Tetragonal V4Co4Ni from first principles

V4Co4Ni was derived from V4Co5 (I4/mmm) by replacing 20% of the Co by Ni in an ordered pattern.

The geometry is from r2SCAN (VASP, 500 eV cutoff) under symmetry constraints. Values from PBEsol (VASP) and the machine-learned potential PET-OMat-S follow a separate relaxation.

Computing times, on virtual CPUs of a shared Intel Xeon server
Method | k-points | One run
r2SCAN (VASP) | 10×10×10 | 3.6 min on 12 CPUs
PBEsol (VASP) | 10×10×10 | 2.4 min on 4 CPUs
PET-OMat-S | n/a | under 1 s on 1 CPU
One run is the wall time to compute the 9-atom cell from scratch, at fixed geometry with those k-points, plus any analysis of its bands, orbitals and charges, which differs between methods.

The properties listed below are for a state with no moment on Co or Ni. The density of states is a broadened average over interpolated bands, and can be 20% or more from the value at the Fermi level itself.

data_V4Co4Ni
_symmetry_space_group_name_H-M 'I4/mmm'
_symmetry_Int_Tables_number 139
_cell_length_a 7.765
_cell_length_b 7.765
_cell_length_c 3.379
_cell_angle_alpha 90
_cell_angle_beta 90
_cell_angle_gamma 90
loop_
_atom_site_label
_atom_site_fract_x
_atom_site_fract_y
_atom_site_fract_z
V1 0 0.3175 0
Ni1 0 0 0
Co1 0.337 0.337 0

Formation energy (eV/atom): r2SCAN gives −0.043, PBEsol gives −0.168, PET-OMat-S gives −0.138
Volume per atom (Å³): r2SCAN gives 11.32, PBEsol gives 11.16, PET-OMat-S gives 11.58
Bulk modulus (GPa): PET-OMat-S gives 211
Density of states within 0.4 eV of E_F (states/eV per atom): r2SCAN gives 1.12, PBEsol gives 1.17

It has no band gap in r2SCAN, and the states at the Fermi level are mainly Co d and V d.

At 0 K, PET-OMat-S finds no imaginary vibration in a supercell of 72 atoms. Its r2SCAN energy of mixing from V4Co5 and V4Ni5 in the I4/mmm structure is +7 meV/atom.